Relaxed structures: GaAl3N2Sb2

In GaAl3N2Sb2, a fraction x of the Sb atoms was replaced by As. Every composition used one cell of 16 atoms with 4 of these sites, and the atoms and the lattice relaxed.

GaAl3N2Sb2 (Cmm2), relaxed in PBEsol (VASP):
{"group": "Cmm2", "cell": {"a": 6.252, "b": 8.304, "c": 5.772}, "sites": [["Al", "2b", 0, 0.5, 0.8886], ["Al", "4c", 0.25, 0.25, 0.5945], ["Ga", "2a", 0, 0, 0.8471], ["N", "4e", 0, 0.2994, 0.7508], ["Sb", "4d", 0.23, 0, 0.2868]]}

GaAl3N2SbAs (Cm), relaxed in PBEsol (VASP):
{"group": "Cm", "cell": {"a": 6.373, "b": 7.815, "c": 5.497, "beta": 91.4}, "sites": [["Al", "2a", 0.4742, 0, 0.0956], ["Al", "4b", 0.2487, 0.2399, 0.4209], ["As", "2a", 0.2391, 0, 0.7142], ["Ga", "2a", 0.0301, 0, 0.1162], ["N", "4b", 0.4972, 0.2164, 0.2492], ["Sb", "2a", 0.2647, 0.5, 0.7337]]}

GaAl3N2As2 (Cmm2), relaxed in PBEsol (VASP):
{"group": "Cmm2", "cell": {"a": 6.978, "b": 7.188, "c": 5.049}, "sites": [["Al", "2b", 0, 0.5, 0.9255], ["Al", "4c", 0.25, 0.25, 0.5647], ["As", "4d", 0.2435, 0.5, 0.255], ["Ga", "2a", 0, 0, 0.9467], ["N", "4e", 0, 0.2572, 0.7441]]}
